Computed properties of La2Zn5Al3 (P-4m2)

This crystal was derived from La2Zn5Ga3 (P-4m2) by replacing Ga by Al.

Our DFT code relaxed the cell in r2SCAN, with our DFT code's soft PAW datasets, plane waves to 500 eV, Gaussian smearing of 0.1 eV. A copy was also relaxed with PBEsol (our DFT code), the machine-learned potential PET-OMat-S and SOGGA (VASP).

Computing times, on virtual CPUs of a shared AMD EPYC server
Method | k-points | One run
r2SCAN (our DFT code) | 7×7×3 | 37 s on 1 CPU
PBEsol (our DFT code) | 7×7×3 | 23 s on 1 CPU
SOGGA (VASP) | 7×7×3 | not given
r2SCAN+SOC (our DFT code) | 7×7×3 | 72 s on 1 CPU
PET-OMat-S | n/a | under 1 s on 1 CPU
One run is the wall time to compute the 10-atom cell from scratch, at fixed geometry with those k-points, plus any analysis of its bands, orbitals and charges, which differs between methods.

SOGGA is a GGA for solids, which keeps the gradient expansion to second order. The density of states is a broadened average over interpolated bands, and can be 20% or more from the value at the Fermi level itself.

Property | Method and value
Formation energy (eV/atom) | r2SCAN gives −0.424, PBEsol gives −0.372, PET-OMat-S gives −0.391, SOGGA gives −0.353
Volume per atom (Å³) | r2SCAN gives 19.91, PBEsol gives 19.39, PET-OMat-S gives 20.25, SOGGA gives 19.21
Bulk modulus (GPa) | r2SCAN gives 76, PBEsol gives 78, PET-OMat-S gives 69
Density of states at E_F (states/eV per atom) | r2SCAN gives 0.37, PBEsol gives 0.39, SOGGA gives 0.38
Shear modulus (GPa) | r2SCAN gives 43, PBEsol gives 41, PET-OMat-S gives 36
Debye temperature from elasticity (K) | r2SCAN gives 334, PBEsol gives 328, PET-OMat-S gives 307

It has no band gap in r2SCAN. With 10×10×4 k-points in place of 7×7×3, r2SCAN gives a density of states at E_F of 0.41 states/eV per atom.

At 0 K, PBEsol finds no imaginary vibration at the zone centre.

The crystal is tetragonal (P-4m2). Its primitive cell in extended XYZ format, in Å:
10
Lattice="4.3428 0 0 0 4.3428 0 0 0 10.5571" pbc="T T T"
Zn 0 0 0
Zn 2.171 2.171 0
Zn 2.171 2.171 5.279
Zn 0 2.171 9.273
Zn 2.171 0 1.284
Al 0 0 5.279
Al 0 2.171 6.775
Al 2.171 0 3.782
La 0 2.171 2.574
La 2.171 0 7.983